Tetragonal InNaO from first principles

This crystal was derived from InCuO (P-42m; itself made from Cu2O by substitution) by replacing Cu by Na.

Method
We optimised the atoms and lattice with plane-wave PBEsol, keeping the symmetry. For comparison we relaxed it with the machine-learned potential MACE-MPA-0 and r2SCAN.

Computing times, on virtual CPUs of a shared Intel Xeon (Granite Rapids) server
Method | k-points | One run
PBEsol | 7×7×3 | 76 s on 1 CPU
r2SCAN | 7×7×3 | 75 s on 1 CPU
HSE06 | 4×4×2 | 2 min on 4 CPUs
MACE-MPA-0 | n/a | under 1 s on 1 CPU
One run is the wall time to compute the 12-atom cell from scratch, at fixed geometry with those k-points, plus any analysis of its bands, orbitals and charges, which differs between methods.

The cell's proportions changed by 28% as it relaxed. A machine-learned potential finds that this structure, once disturbed, distorts and gains at least 202 meV per atom.

Structure
Tetragonal, P-42m (No. 111), with a = 5.032 Å, c = 10.173 Å
O 1d (1/2, 1/2, 0), 2g (0, 0, 0.2451), 1b (1/2, 1/2, 1/2)
Na 4n (0.267, 0.733, 0.1343)
In 4n (0.220, 0.220, 0.3968)

Stability
At 0 K, PBEsol finds it unstable, with imaginary vibration at the zone centre (down to 139i cm⁻¹).

Properties
Property | Method and value
Formation energy (eV/atom) | PBEsol gives −0.720, MACE-MPA-0 gives −0.843, r2SCAN gives −0.801
Volume per atom (Å³) | PBEsol gives 21.47, MACE-MPA-0 gives 21.77, r2SCAN gives 21.42
Highest TO phonon at Γ (cm⁻¹) | PBEsol gives 437, MACE-MPA-0 gives 435

It has no band gap in PBEsol.